Relaxed structures: SiC

One point defect at a time was put into SiC: Si vacancy; C-on-Si antisite; H interstitial. The perfect cell has 48 atoms. Its lattice was held, and the atoms relaxed.

A neutral Si vacancy in SiC (P63mc), 48-atom cell, spin-polarized, relaxed in PBE:
{"group": "R3", "cell": {"a": 10.711, "c": 15.223}, "sites": [["C", "3a", 0, 0, 0.2076], ["C", "3a", 0, 0, 0.542], ["C", "3a", 0, 0, 0.863], ["C", "9b", 0.0002, 0.1672, 0.7081], ["C", "9b", 0.0002, 0.1818, 0.0449], ["C", "9b", 0.0007, 0.5004, 0.2079], ["C", "9b", 0.0009, 0.6675, 0.3751], ["C", "9b", 0.1663, 0.0004, 0.375], ["C", "9b", 0.1663, 0.8322, 0.8751], ["C", "9b", 0.1664, 0.833, 0.2087], ["Si", "3a", 0, 0, 0.3331], ["Si", "3a", 0, 0, 0.6674], ["Si", "9b", 0.0001, 0.6667, 0.1668], ["Si", "9b", 0.0001, 0.1667, 0.1664], ["Si", "9b", 0.0003, 0.4995, 0.0004], ["Si", "9b", 0.0005, 0.1682, 0.8346], ["Si", "9b", 0.0008, 0.502, 0.6662], ["Si", "9b", 0.1659, 0.8313, 0.6661], ["Si", "9b", 0.1668, 0.0006, 0.5003]]}

A neutral C-on-Si antisite in SiC (P63mc), 48-atom cell, relaxed in PBE:
{"group": "R3", "cell": {"a": 10.711, "c": 15.223}, "sites": [["C", "3a", 0, 0, 0], ["C", "3a", 0, 0, 0.2097], ["C", "3a", 0, 0, 0.5414], ["C", "3a", 0, 0, 0.8881], ["C", "9b", 0.0002, 0.1473, 0.0367], ["C", "9b", 0.0004, 0.5004, 0.2085], ["C", "9b", 0.0007, 0.6657, 0.0412], ["C", "9b", 0.0012, 0.4999, 0.8742], ["C", "9b", 0.0024, 0.1688, 0.7099], ["C", "9b", 0.1655, 0.4962, 0.0417], ["C", "9b", 0.1673, 0.8323, 0.8735], ["Si", "3a", 0, 0, 0.3341], ["Si", "3a", 0, 0, 0.667], ["Si", "9b", 0, 0.4987, 0.0001], ["Si", "9b", 0.0004, 0.1658, 0.8367], ["Si", "9b", 0.0006, 0.6668, 0.1664], ["Si", "9b", 0.0049, 0.5038, 0.6656], ["Si", "9b", 0.163, 0, 0.1646], ["Si", "9b", 0.1661, 0.4991, 0.167], ["Si", "9b", 0.1673, 0.829, 0.667]]}

A neutral H interstitial in SiC (P63mc), 48-atom cell, relaxed in PBE:
49
Lattice="6.1839 0 5.0743 -3.092 5.3554 5.0743 -3.092 -5.3554 5.0743" pbc="T T T"
H -0.002 -0.033 0.757
Si -1.55 -0.93 2.573
Si 0.001 1.753 2.573
C -1.547 -0.925 4.474
C 1.543 -0.932 4.474
C 0.004 1.748 4.474
Si -3.092 -1.816 5.092
Si -0.004 -1.827 5.1
Si 4.669 0.838 5.1
Si -1.549 0.862 5.1
Si 1.553 0.856 5.1
Si 0.005 3.531 5.092
Si -3.092 3.569 5.099
C -1.541 -4.498 7.022
C -3.088 -1.825 6.998
C 0.003 -1.822 7.006
C 3.093 -1.816 6.997
C -1.547 0.854 7.006
C 1.545 0.859 7.006
C 4.634 0.86 7.022
C -3.093 3.528 7.021
C -0.005 3.532 6.998
Si 0.012 -3.603 7.641
Si -4.635 -0.932 7.619
Si -1.544 -0.932 7.633
Si 1.548 -0.927 7.633
Si -3.095 1.736 7.641
Si -0.003 1.749 7.633
Si 3.083 1.758 7.641
Si -1.543 4.423 7.647
Si 1.543 4.425 7.619
C 0.009 -3.611 9.546
C 3.092 -3.58 9.511
C -4.616 -0.942 9.512
C -1.542 -0.932 9.539
C 1.547 -0.924 9.539
C -3.1 1.743 9.546
C -0.004 1.747 9.539
C 3.091 1.758 9.546
C 1.523 4.413 9.512
Si 0.004 -1.825 10.167
Si -4.669 0.838 10.174
Si -1.551 0.854 10.167
Si 1.546 0.861 10.167
Si -0.005 3.531 10.166
C 0 -1.821 12.071
C -1.545 0.856 12.071
C 1.546 0.855 12.071
Si 0.001 1.752 12.693
